Relaxed structures: Ti2RuCu

In Ti2RuCu, every Ti atom was replaced by Mo or Ta. Each began in the structure of Ti2RuCu, and the atoms and the lattice relaxed within its symmetry.

Ti2RuCu (P4mm), relaxed in r2SCAN:
{"group": "P4mm", "cell": {"a": 3.163, "c": 5.753}, "sites": [["Cu", "1a", 0, 0, 0.8714], ["Ru", "1b", 0.5, 0.5, 0.1279], ["Ti", "1a", 0, 0, 0.3505], ["Ti", "1b", 0.5, 0.5, 0.6502]]}

Ti2RuCu (P4mm), relaxed in r2SCAN+D3(BJ):
{"group": "P4mm", "cell": {"a": 3.141, "c": 5.717}, "sites": [["Cu", "1a", 0, 0, 0.8711], ["Ru", "1b", 0.5, 0.5, 0.1278], ["Ti", "1a", 0, 0, 0.3519], ["Ti", "1b", 0.5, 0.5, 0.6492]]}

Mo2RuCu (P4mm), relaxed in r2SCAN+D3(BJ):
{"group": "P4mm", "cell": {"a": 3.165, "c": 5.59}, "sites": [["Cu", "1a", 0, 0, 0.8769], ["Mo", "1a", 0, 0, 0.3716], ["Mo", "1b", 0.5, 0.5, 0.6402], ["Ru", "1b", 0.5, 0.5, 0.1113]]}

Ta2RuCu (P4mm), relaxed in r2SCAN:
{"group": "P4mm", "cell": {"a": 3.208, "c": 5.955}, "sites": [["Cu", "1a", 0, 0, 0.8786], ["Ru", "1b", 0.5, 0.5, 0.1134], ["Ta", "1a", 0, 0, 0.353], ["Ta", "1b", 0.5, 0.5, 0.655]]}

Ta2RuCu (P4mm), relaxed in r2SCAN+D3(BJ):
{"group": "P4mm", "cell": {"a": 3.194, "c": 5.928}, "sites": [["Cu", "1a", 0, 0, 0.8786], ["Ru", "1b", 0.5, 0.5, 0.1132], ["Ta", "1a", 0, 0, 0.3533], ["Ta", "1b", 0.5, 0.5, 0.6549]]}

Mo2RuCu (P4mm), held on the lattice of Ti2RuCu, relaxed in r2SCAN:
{"group": "P4mm", "cell": {"a": 3.163, "c": 5.753}, "sites": [["Cu", "1a", 0, 0, 0.8768], ["Mo", "1a", 0, 0, 0.3707], ["Mo", "1b", 0.5, 0.5, 0.6392], ["Ru", "1b", 0.5, 0.5, 0.1133]]}

Mo2RuCu (P4mm), held on the lattice of Ti2RuCu, relaxed in r2SCAN+D3(BJ):
{"group": "P4mm", "cell": {"a": 3.141, "c": 5.716}, "sites": [["Cu", "1a", 0, 0, 0.8768], ["Mo", "1a", 0, 0, 0.3707], ["Mo", "1b", 0.5, 0.5, 0.6398], ["Ru", "1b", 0.5, 0.5, 0.1127]]}
